Relaxed structures: HgZn3S4

The amount of B in HgZn3S4 was varied, by putting it in place of one Zn atom (site 1 of 2) in cells of 32 and 16 atoms. In each cell the atoms and the lattice relaxed.

HgZn3S4 (Pmn21), relaxed in r2SCAN:
{"group": "Pmn2_1", "cell": {"a": 7.787, "b": 6.74, "c": 6.4}, "sites": [["Hg", "2a", 0, 0.1649, 0.0014], ["S", "2a", 0, 0.1604, 0.3995], ["S", "2a", 0, 0.8087, 0.8615], ["S", "4b", 0.2351, 0.6569, 0.3599], ["Zn", "2a", 0, 0.8254, 0.4966], ["Zn", "4b", 0.2494, 0.3357, 0.4948]]}

B substituting for Zn (site 1 of 2) in HgZn3S4 (Pmn21), 8.33% B, relaxed in r2SCAN:
32
Lattice="0 -6.61 6.3212 0 6.6299 6.3422 -7.8534 0.01 6.3317" pbc="T T T"
B 0 1.187 3.208
S 0 -0.746 3.687
S -1.581 2.074 3.911
Hg 0 -1.078 6.243
Zn -3.939 -1.152 6.325
Zn -1.911 2.179 6.293
Hg 0 5.57 6.412
Zn -1.976 -4.382 6.452
S -3.896 1.096 6.895
S -5.774 -2.281 7.184
S -2.061 -2.207 7.208
S 0 1.279 7.238
S -2.079 4.339 7.194
S 0 -5.307 7.532
Hg -4.022 -5.47 9.527
Zn -1.882 -2.28 9.52
Zn -5.878 -2.14 9.509
Hg -3.832 1.15 9.537
Zn 0 1.178 9.549
Zn -5.972 4.34 9.531
Zn -1.975 4.48 9.519
S 0 -1.056 10.193
S -6.272 2.084 10.243
S -3.858 -1.372 10.35
S -3.995 5.248 10.361
S -6.119 -4.25 10.466
S -1.735 2.37 10.476
Zn -5.942 2.189 12.624
Zn -3.914 -1.142 12.656
Zn -5.878 -4.372 12.784
S -3.957 1.106 13.227
S -5.792 -2.197 13.539

B substituting for Zn (site 1 of 2) in HgZn3S4 (Pmn21), 8.33% B, relaxed in PBEsol:
32
Lattice="0 -6.5782 6.2774 0 6.5924 6.2923 -7.7818 0.0071 6.2849" pbc="T T T"
B 0 1.171 3.178
S 0 -0.747 3.662
S -1.577 2.06 3.876
Hg 0 -1.063 6.199
Zn -1.895 2.167 6.239
Zn -3.903 -1.143 6.283
Zn -1.954 -4.365 6.407
Hg 0 5.538 6.37
S -3.86 1.088 6.864
S -5.722 -2.274 7.129
S -2.037 -2.199 7.15
S -2.059 4.311 7.137
S 0 1.268 7.181
S 0 -5.29 7.472
Zn -1.863 -2.272 9.45
Zn -5.831 -2.13 9.441
Zn -1.95 4.455 9.448
Hg -3.976 -5.457 9.459
Hg -3.806 1.128 9.466
Zn 0 1.164 9.48
Zn -5.918 4.314 9.457
S 0 -1.054 10.126
S -6.204 2.068 10.161
S -3.824 -1.35 10.272
S -3.958 5.235 10.279
S -6.043 -4.239 10.383
S -1.739 2.346 10.39
Zn -5.886 2.174 12.524
Zn -3.879 -1.136 12.568
Zn -5.828 -4.358 12.692
S -3.922 1.095 13.149
S -5.745 -2.192 13.435

B substituting for Zn (site 1 of 2) in HgZn3S4 (Pmn21), 16.7% B, relaxed in r2SCAN:
16
Lattice="0 -0.0022 6.2226 0 6.4537 -0.0023 -8.0027 0 0" pbc="T T T"
Hg 0 5.469 0.004
Zn -6.056 2.136 0.053
Zn -1.946 2.136 0.053
S -4.001 1.116 0.398
S -5.916 4.313 0.821
S -2.087 4.313 0.821
S 0 1.326 1.219
Zn -6.086 4.288 3.118
Zn -1.917 4.288 3.118
Hg -4.001 1.005 3.177
B 0 1.219 3.219
S 0 5.726 3.691
S -6.466 2.094 3.924
S -1.537 2.094 3.924
S -4.001 4.77 3.975
Zn -4.001 5.323 6.193

B substituting for Zn (site 1 of 2) in HgZn3S4 (Pmn21), 16.7% B, relaxed in PBEsol:
16
Lattice="0 -0.001 6.1699 0 6.4157 -0.0011 -7.9308 0 0" pbc="T T T"
Zn -5.999 2.119 0.044
Zn -1.932 2.119 0.044
Hg 0 5.448 0.008
S -3.965 1.109 0.459
S -5.866 4.285 0.803
S -2.065 4.285 0.803
S 0 1.317 1.198
Zn -6.04 4.262 3.089
Zn -1.891 4.262 3.089
Hg -3.965 1 3.189
B 0 1.199 3.18
S 0 5.688 3.66
S -6.394 2.075 3.879
S -1.537 2.075 3.879
S -3.965 4.776 3.93
Zn -3.965 5.302 6.146
